Relaxed structures: AlInO3

In AlInO3, every In atom was replaced by Sc, Ti, V or Ga. Each began in the structure of AlInO3, and the atoms and the lattice relaxed within its symmetry.

TiAlO3 (R3c), spin-polarized, relaxed in LDA:
{"group": "R3c", "cell": {"a": 4.913, "c": 13.201}, "sites": [["Al", "6a", 0, 0, 0.3504], ["O", "18b", 0.0475, 0.3512, 0.4185], ["Ti", "6a", 0, 0, 0.1439]]}

AlVO3 (R3c), spin-polarized, relaxed in LDA:
{"group": "R3c", "cell": {"a": 4.853, "c": 13.2}, "sites": [["Al", "6a", 0, 0, 0.1496], ["O", "18b", 0.0187, 0.3708, 0.9164], ["V", "6a", 0, 0, 0.3511]]}

AlGaO3 (R3c), relaxed in LDA:
{"group": "R3c", "cell": {"a": 4.84, "c": 13.069}, "sites": [["Al", "6a", 0, 0, 0.1495], ["Ga", "6a", 0, 0, 0.3585], ["O", "18b", 0.0181, 0.313, 0.2473]]}

TiAlO3 (R3c), held on the lattice of AlInO3, spin-polarized, relaxed in LDA:
{"group": "R3c", "cell": {"a": 5.1, "c": 13.191}, "sites": [["Al", "6a", 0, 0, 0.1476], ["O", "18b", 0.02, 0.3799, 0.9156], ["Ti", "6a", 0, 0, 0.3556]]}
